Relaxed structures: TaNbAsP3

In TaNbAsP3, every P atom was replaced by Si or Ge. Each began in the structure of TaNbAsP3, and the atoms and the lattice relaxed within its symmetry.

TaNbAsP3 (Cm), relaxed in PBEsol (our DFT code):
{"group": "Cm", "cell": {"a": 8.928, "b": 3.266, "c": 7.573, "beta": 118.72}, "sites": [["As", "2a", 0.0264, 0, 0.6712], ["Nb", "2a", 0.31, 0, 0.3894], ["P", "2a", 0.0565, 0.5, 0.2966], ["P", "2a", 0.2492, 0.5, 0.0933], ["P", "2a", 0.3035, 0, 0.7245], ["Ta", "2a", 0.4961, 0.5, 0.0008]]}

TaNbAsP3 (Cm), relaxed in SOGGA (VASP):
{"group": "Cm", "cell": {"a": 8.903, "b": 3.244, "c": 7.552, "beta": 118.7}, "sites": [["As", "2a", 0.0264, 0, 0.6712], ["Nb", "2a", 0.3096, 0, 0.3891], ["P", "2a", 0.0562, 0.5, 0.2974], ["P", "2a", 0.2497, 0.5, 0.0932], ["P", "2a", 0.3038, 0, 0.7238], ["Ta", "2a", 0.4962, 0.5, 0.001]]}

TaNbAsP3 (Cm), relaxed in HSE06 (our DFT code):
{"group": "Cm", "cell": {"a": 8.941, "b": 3.286, "c": 7.588, "beta": 118.83}, "sites": [["As", "2a", 0.0269, 0, 0.6713], ["Nb", "2a", 0.3104, 0, 0.3895], ["P", "2a", 0.0575, 0.5, 0.2962], ["P", "2a", 0.2491, 0.5, 0.0944], ["P", "2a", 0.3018, 0, 0.7241], ["Ta", "2a", 0.496, 0.5, 0.0002]]}

TaNbSi3As (Cm), relaxed in PBEsol (our DFT code):
{"group": "Cm", "cell": {"a": 9.481, "b": 2.846, "c": 8.121, "beta": 116.49}, "sites": [["As", "2a", 0.4796, 0.5, 0.3317], ["Nb", "2a", 0.1993, 0.5, 0.6065], ["Si", "2a", 0.2037, 0.5, 0.2754], ["Si", "2a", 0.2205, 0, 0.9033], ["Si", "2a", 0.4659, 0, 0.7052], ["Ta", "2a", 0.4892, 0.5, 0.0021]]}

TaNbSi3As (Cm), relaxed in SOGGA (VASP):
{"group": "Cm", "cell": {"a": 9.501, "b": 2.83, "c": 8.079, "beta": 117.0}, "sites": [["As", "2a", 0.4793, 0.5, 0.3306], ["Nb", "2a", 0.2, 0.5, 0.6078], ["Si", "2a", 0.205, 0.5, 0.2773], ["Si", "2a", 0.2201, 0, 0.9063], ["Si", "2a", 0.4656, 0, 0.7012], ["Ta", "2a", 0.4883, 0.5, 0.001]]}

TaNbSi3As (Cm), relaxed in HSE06 (our DFT code):
{"group": "Cm", "cell": {"a": 9.41, "b": 2.862, "c": 8.179, "beta": 115.4}, "sites": [["As", "2a", 0.4803, 0.5, 0.3342], ["Nb", "2a", 0.198, 0.5, 0.6045], ["Si", "2a", 0.2025, 0.5, 0.2731], ["Si", "2a", 0.2214, 0, 0.8976], ["Si", "2a", 0.4654, 0, 0.7109], ["Ta", "2a", 0.4906, 0.5, 0.004]]}

TaNbGe3As (Cm), relaxed in PBEsol (our DFT code):
{"group": "Cm", "cell": {"a": 9.813, "b": 2.907, "c": 8.21, "beta": 117.48}, "sites": [["As", "2a", 0.0163, 0, 0.6732], ["Ge", "2a", 0.0505, 0.5, 0.3139], ["Ge", "2a", 0.27, 0.5, 0.0812], ["Ge", "2a", 0.2884, 0, 0.7168], ["Nb", "2a", 0.3102, 0, 0.3931], ["Ta", "2a", 0.0064, 0, 0.9976]]}

TaNbGe3As (Cm), relaxed in SOGGA (VASP):
{"group": "Cm", "cell": {"a": 9.798, "b": 2.894, "c": 8.172, "beta": 117.74}, "sites": [["As", "2a", 0.4835, 0.5, 0.3266], ["Ge", "2a", 0.2121, 0.5, 0.2838], ["Ge", "2a", 0.2295, 0, 0.9204], ["Ge", "2a", 0.4498, 0, 0.6839], ["Nb", "2a", 0.1906, 0.5, 0.6079], ["Ta", "2a", 0.4928, 0.5, 0.0016]]}

TaNbGe3As (Cm), relaxed in HSE06 (our DFT code):
{"group": "Cm", "cell": {"a": 9.802, "b": 2.914, "c": 8.257, "beta": 116.73}, "sites": [["As", "2a", 0.4827, 0.5, 0.3268], ["Ge", "2a", 0.2115, 0.5, 0.2837], ["Ge", "2a", 0.2313, 0, 0.9158], ["Ge", "2a", 0.449, 0, 0.6893], ["Nb", "2a", 0.188, 0.5, 0.6041], ["Ta", "2a", 0.4957, 0.5, 0.0046]]}

TaNbSi3As (Cm), held on the lattice of TaNbAsP3, relaxed in r2SCAN (our DFT code):
{"group": "Cm", "cell": {"a": 8.977, "b": 3.316, "c": 7.626, "beta": 118.85}, "sites": [["As", "2a", 0.0029, 0, 0.6563], ["Nb", "2a", 0.2957, 0, 0.3856], ["Si", "2a", 0.0253, 0.5, 0.2802], ["Si", "2a", 0.2913, 0.5, 0.1115], ["Si", "2a", 0.3083, 0, 0.7356], ["Ta", "2a", 0.0184, 0, 0.0065]]}

TaNbSi3As (Cm), held on the lattice of TaNbAsP3, relaxed in PBEsol (our DFT code):
{"group": "Cm", "cell": {"a": 8.929, "b": 3.266, "c": 7.573, "beta": 118.73}, "sites": [["As", "2a", 0.494, 0.5, 0.3492], ["Nb", "2a", 0.2072, 0.5, 0.6149], ["Si", "2a", 0.1951, 0.5, 0.2586], ["Si", "2a", 0.2136, 0, 0.9019], ["Si", "2a", 0.4697, 0, 0.706], ["Ta", "2a", 0.4784, 0.5, 0.9936]]}

TaNbSi3As (Cm), held on the lattice of TaNbAsP3, relaxed in SOGGA (VASP):
{"group": "Cm", "cell": {"a": 8.905, "b": 3.246, "c": 7.548, "beta": 118.71}, "sites": [["As", "2a", 0.4938, 0.5, 0.3503], ["Nb", "2a", 0.2079, 0.5, 0.6151], ["Si", "2a", 0.1958, 0.5, 0.2585], ["Si", "2a", 0.2141, 0, 0.9037], ["Si", "2a", 0.4689, 0, 0.703], ["Ta", "2a", 0.4777, 0.5, 0.9937]]}

TaNbSi3As (Cm), held on the lattice of TaNbAsP3, relaxed in HSE06 (our DFT code):
{"group": "Cm", "cell": {"a": 8.947, "b": 3.289, "c": 7.581, "beta": 118.88}, "sites": [["As", "2a", 0.4965, 0.5, 0.3462], ["Nb", "2a", 0.2058, 0.5, 0.6162], ["Si", "2a", 0.1951, 0.5, 0.265], ["Si", "2a", 0.2109, 0, 0.8975], ["Si", "2a", 0.4704, 0, 0.7075], ["Ta", "2a", 0.4796, 0.5, 0.9918]]}
